Relaxed structures: Cu3NbS4

The amount of Cl in Cu3NbS4 was varied, by putting it in place of one S atom in cells of 32, 16 and 8 atoms. In each cell the atoms and the lattice relaxed.

Cl substituting for S in Cu3NbS4 (P-43m), 12.5% Cl, spin-polarized, relaxed in PBEsol:
{"group": "R3m", "cell": {"a": 7.688, "c": 18.881}, "sites": [["Cl", "3a", 0, 0, 0.866], ["Cu", "9b", 0.0019, 0.5009, 0.7475], ["Cu", "9b", 0.0584, 0.5292, 0.2629], ["Nb", "3a", 0, 0, 0.4945], ["Nb", "3a", 0, 0, 0.9906], ["S", "3a", 0, 0, 0.3722], ["S", "9b", 0.1706, 0.3411, 0.2057], ["S", "9b", 0.1736, 0.3472, 0.7095]]}

Cl substituting for S in Cu3NbS4 (P-43m), 25% Cl, relaxed in PBEsol:
{"group": "R3m", "cell": {"a": 7.632, "c": 9.55}, "sites": [["Cl", "3a", 0, 0, 0.7271], ["Cu", "9b", 0.1974, 0.3948, 0.8538], ["Nb", "3a", 0, 0, 0.9755], ["S", "9b", 0.008, 0.504, 0.7454]]}
